Crystal record: YAsS (Pnma)

The starting structure is a calculated one from the Open Quantum Materials Database.

We optimised the atoms and lattice with plane-wave PBEsol in our DFT code, keeping the symmetry. For comparison we relaxed it with the machine-learned potential PET-MAD-S 1.6 and r2SCAN (our DFT code).

Computing times, on virtual CPUs of a shared AMD EPYC server
Method | k-points | One run
PBEsol (our DFT code) | 2×7×7 | 50 s on 1 CPU
r2SCAN (our DFT code) | 2×7×7 | 39 s on 1 CPU
SCAN+rVV10 (VASP) | 2×7×7 | not given
PET-MAD-S 1.6 | n/a | under 1 s on 1 CPU
One run is the wall time to compute the 12-atom cell from scratch, at fixed geometry with those k-points, plus any analysis of its bands, orbitals and charges, which differs between methods.

The formation energy's elemental references include the S8 molecule.

The crystal is orthorhombic (Pnma). Its primitive cell in fractional coordinates:
a, b, c = 16.778, 3.777, 3.806 Å; α, β, γ = 90°, 90°, 90°
S 0.3131 0.25 0.2376
S 0.6869 0.75 0.7624
S 0.1869 0.75 0.7376
S 0.8131 0.25 0.2624
As 0.0012 0.25 0.7194
As 0.9988 0.75 0.2806
As 0.4988 0.75 0.2194
As 0.5012 0.25 0.7806
Y 0.1458 0.25 0.2355
Y 0.8542 0.75 0.7645
Y 0.3542 0.75 0.7355
Y 0.6458 0.25 0.2645

Property | PBEsol | PET-MAD-S 1.6 | r2SCAN
Formation energy (eV/atom) | −1.661 | −1.831 | −1.824
Volume per atom (Å³) | 20.10 | 20.86 | 20.88
Bulk modulus (GPa) | 91 | 85 | 88
Shear modulus (GPa) | 63 | 55 | 60
Debye temperature from elasticity (K) | 414 | 391 | 406

It has no band gap in PBEsol.

At 0 K, PBEsol finds no imaginary vibration at the zone centre.